Computed properties of NiAg3In8 (C2)

The starting structure is that of AgIn2 (I4/mcm), with 1/4 of the Ag replaced by Ni in one ordered arrangement.

How was it computed?
We optimised the atoms and lattice with plane-wave PBEsol in VASP, keeping the symmetry. For comparison we relaxed it with the machine-learned potential PET-OMat-S.

Computing times, on virtual CPUs of a shared server
Method | k-points | One run
PBEsol (VASP) | 6×6×4 | 3.5 min on 6 CPUs
PET-OMat-S | n/a | under 1 s on 1 CPU
One run is the wall time to compute the 12-atom cell from scratch, at fixed geometry with those k-points, plus any analysis of its bands, orbitals and charges, which differs between methods.

The density of states is a broadened average over interpolated bands, and can be 20% or more from the value at the Fermi level itself. The properties listed below are for a state with no moment on Ni. The k-mesh alone can make changes of about 3% in the density of states, so its trend here is hardly resolved.

Where are the atoms?
data_NiAg3In8
_symmetry_space_group_name_H-M 'C2'
_symmetry_Int_Tables_number 5
_cell_length_a 8.724
_cell_length_b 6.743
_cell_length_c 8.671
_cell_angle_alpha 90
_cell_angle_beta 102.31
_cell_angle_gamma 90
loop_
_atom_site_label
_atom_site_fract_x
_atom_site_fract_y
_atom_site_fract_z
Ni1 0 0.1225 0
Ag1 0.2495 0.1252 0.2457
Ag2 0 0.6339 0.5
In1 0.2 0.277 0.5468
In2 0.0436 0.4578 0.1909
In3 0.4518 0.4768 0.2795
In4 0.2034 0.785 0.0464

What does the calculation predict?
Method | Formation energy (eV/atom) | Volume per atom (Å³) | Bulk modulus (GPa) | Density of states within 0.4 eV of E_F (states/eV per atom)
PBEsol | −0.068 | 20.76 | n/a | 0.37
PET-OMat-S | −0.033 | 22.16 | 54 | n/a

It has no band gap in PBEsol. With 8×8×5 k-points in place of 6×6×4, PBEsol gives a density of states within 0.4 eV of E_F of 0.42 states/eV per atom.

What is known of its stability?
At 0 K, PET-OMat-S finds no imaginary vibration in a supercell of 48 atoms.